Relaxed structures: InGa3O6

Hydrostatic pressure was applied to InGa3O6. The atoms and the lattice relaxed at each pressure.

InGa3O6 (Cm), at 1.5 GPa, relaxed in PBEsol (VASP):
{"group": "Cm", "cell": {"a": 11.273, "b": 3.095, "c": 6.489, "beta": 105.75}, "sites": [["Ga", "2a", 0.153, 0.5, 0.3231], ["Ga", "2a", 0.3476, 0, 0.6407], ["Ga", "2a", 0.3818, 0.5, 0.174], ["In", "2a", 0.1327, 0, 0.8301], ["O", "2a", 0.0076, 0.5, 0.7919], ["O", "2a", 0.1676, 0, 0.5295], ["O", "2a", 0.1925, 0, 0.1595], ["O", "2a", 0.2964, 0.5, 0.8759], ["O", "2a", 0.3429, 0.5, 0.4524], ["O", "2a", 0.4779, 0, 0.223]]}

InGa3O6 (Cm), at 4.5 GPa, relaxed in PBEsol (VASP):
{"group": "Cm", "cell": {"a": 11.182, "b": 3.069, "c": 6.442, "beta": 105.44}, "sites": [["Ga", "2a", 0.1531, 0.5, 0.3238], ["Ga", "2a", 0.3465, 0, 0.6454], ["Ga", "2a", 0.3799, 0.5, 0.1733], ["In", "2a", 0.1313, 0, 0.8293], ["O", "2a", 0.0071, 0.5, 0.7974], ["O", "2a", 0.1645, 0, 0.5264], ["O", "2a", 0.1986, 0, 0.1589], ["O", "2a", 0.2971, 0.5, 0.8704], ["O", "2a", 0.3439, 0.5, 0.4557], ["O", "2a", 0.478, 0, 0.2194]]}
